Relaxed structures: Al5Sb3Te3

In Al5Sb3Te3, every Al atom was replaced by Sc, Ga or In. Each began in the structure of Al5Sb3Te3, and the atoms and the lattice relaxed within its symmetry.

Al5Sb3Te3 (Pmm2), relaxed in rMS-RPBEl (VASP):
{"group": "Pmm2", "cell": {"a": 4.337, "b": 13.035, "c": 6.243}, "sites": [["Al", "1a", 0, 0, 0.0001], ["Al", "2g", 0, 0.3392, 0.0134], ["Al", "2h", 0.5, 0.168, 0.5036], ["Sb", "1c", 0.5, 0, 0.2542], ["Sb", "2g", 0, 0.1715, 0.7575], ["Te", "1b", 0, 0.5, 0.7728], ["Te", "2h", 0.5, 0.3407, 0.2751]]}

Ga5Sb3Te3 (Pmm2), relaxed in PBEsol (our DFT code):
{"group": "Pmm2", "cell": {"a": 4.258, "b": 12.748, "c": 6.041}, "sites": [["Ga", "1a", 0, 0, 0.001], ["Ga", "2g", 0, 0.3416, 0.012], ["Ga", "2h", 0.5, 0.1705, 0.5039], ["Sb", "1c", 0.5, 0, 0.2556], ["Sb", "2g", 0, 0.172, 0.7594], ["Te", "1b", 0, 0.5, 0.7484], ["Te", "2h", 0.5, 0.3502, 0.2853]]}

Ga5Sb3Te3 (Pmm2), relaxed in rMS-RPBEl (VASP):
{"group": "Pmm2", "cell": {"a": 4.321, "b": 12.985, "c": 6.195}, "sites": [["Ga", "1a", 0, 0, 0.0039], ["Ga", "2g", 0, 0.339, 0.008], ["Ga", "2h", 0.5, 0.1678, 0.5073], ["Sb", "1c", 0.5, 0, 0.2572], ["Sb", "2g", 0, 0.1702, 0.7591], ["Te", "1b", 0, 0.5, 0.7639], ["Te", "2h", 0.5, 0.3416, 0.2762]]}

In5Sb3Te3 (Pmm2), relaxed in PBEsol (our DFT code):
{"group": "Pmm2", "cell": {"a": 4.523, "b": 13.523, "c": 6.385}, "sites": [["In", "1a", 0, 0, 0], ["In", "2g", 0, 0.3455, 0.0127], ["In", "2h", 0.5, 0.1735, 0.5028], ["Sb", "1c", 0.5, 0, 0.258], ["Sb", "2g", 0, 0.174, 0.762], ["Te", "1b", 0, 0.5, 0.7339], ["Te", "2h", 0.5, 0.357, 0.2897]]}

In5Sb3Te3 (Pmm2), relaxed in rMS-RPBEl (VASP):
{"group": "Pmm2", "cell": {"a": 4.608, "b": 13.845, "c": 6.562}, "sites": [["In", "1a", 0, 0, 0.0006], ["In", "2g", 0, 0.3401, 0.0114], ["In", "2h", 0.5, 0.1674, 0.505], ["Sb", "1c", 0.5, 0, 0.2541], ["Sb", "2g", 0, 0.171, 0.7591], ["Te", "1b", 0, 0.5, 0.7614], ["Te", "2h", 0.5, 0.3431, 0.2795]]}

Ga5Sb3Te3 (Pmm2), held on the lattice of Al5Sb3Te3, relaxed in HSE06 (our DFT code):
{"group": "Pmm2", "cell": {"a": 4.294, "b": 12.886, "c": 6.157}, "sites": [["Ga", "1a", 0, 0, 0.0018], ["Ga", "2g", 0, 0.3391, 0.0112], ["Ga", "2h", 0.5, 0.1679, 0.5048], ["Sb", "1c", 0.5, 0, 0.2547], ["Sb", "2g", 0, 0.1707, 0.7582], ["Te", "1b", 0, 0.5, 0.7644], ["Te", "2h", 0.5, 0.3431, 0.2785]]}

Ga5Sb3Te3 (Pmm2), held on the lattice of Al5Sb3Te3, relaxed in PBEsol (our DFT code):
{"group": "Pmm2", "cell": {"a": 4.275, "b": 12.818, "c": 6.1}, "sites": [["Ga", "1a", 0, 0, 0.0012], ["Ga", "2g", 0, 0.3404, 0.0118], ["Ga", "2h", 0.5, 0.1696, 0.5041], ["Sb", "1c", 0.5, 0, 0.2551], ["Sb", "2g", 0, 0.1715, 0.7587], ["Te", "1b", 0, 0.5, 0.7544], ["Te", "2h", 0.5, 0.3479, 0.2832]]}

Ga5Sb3Te3 (Pmm2), held on the lattice of Al5Sb3Te3, relaxed in r2SCAN (our DFT code):
{"group": "Pmm2", "cell": {"a": 4.301, "b": 12.904, "c": 6.162}, "sites": [["Ga", "1a", 0, 0, 0.0021], ["Ga", "2g", 0, 0.3388, 0.0107], ["Ga", "2h", 0.5, 0.1676, 0.5049], ["Sb", "1c", 0.5, 0, 0.2546], ["Sb", "2g", 0, 0.1704, 0.758], ["Te", "1b", 0, 0.5, 0.7649], ["Te", "2h", 0.5, 0.3429, 0.2787]]}
